Relaxed structures: YNiSb

Hydrostatic pressure was applied to YNiSb. The atoms and the lattice relaxed at each pressure.

YNiSb (F-43m), relaxed in BLYP (Quantum ESPRESSO):
{"group": "F-43m", "cell": {"a": 6.468}, "sites": [["Ni", "4c", 0.25, 0.25, 0.25], ["Sb", "4a", 0, 0, 0], ["Y", "4b", 0, 0, 0.5]]}

YNiSb (F-43m), at 1.5 GPa, relaxed in PBEsol (VASP):
{"group": "F-43m", "cell": {"a": 6.241}, "sites": [["Ni", "4c", 0.25, 0.25, 0.25], ["Sb", "4a", 0, 0, 0], ["Y", "4b", 0, 0, 0.5]]}

YNiSb (F-43m), at 1.5 GPa, relaxed in BLYP (Quantum ESPRESSO):
{"group": "F-43m", "cell": {"a": 6.433}, "sites": [["Ni", "4c", 0.25, 0.25, 0.25], ["Sb", "4a", 0, 0, 0], ["Y", "4b", 0, 0, 0.5]]}

YNiSb (F-43m), at 3 GPa, relaxed in BLYP (Quantum ESPRESSO):
{"group": "F-43m", "cell": {"a": 6.396}, "sites": [["Ni", "4c", 0.25, 0.25, 0.25], ["Sb", "4a", 0, 0, 0], ["Y", "4b", 0, 0, 0.5]]}

YNiSb (F-43m), at 4.5 GPa, relaxed in PBEsol (VASP):
{"group": "F-43m", "cell": {"a": 6.187}, "sites": [["Ni", "4c", 0.25, 0.25, 0.25], ["Sb", "4a", 0, 0, 0], ["Y", "4b", 0, 0, 0.5]]}

YNiSb (F-43m), at 4.5 GPa, relaxed in BLYP (Quantum ESPRESSO):
{"group": "F-43m", "cell": {"a": 6.363}, "sites": [["Ni", "4c", 0.25, 0.25, 0.25], ["Sb", "4a", 0, 0, 0], ["Y", "4b", 0, 0, 0.5]]}
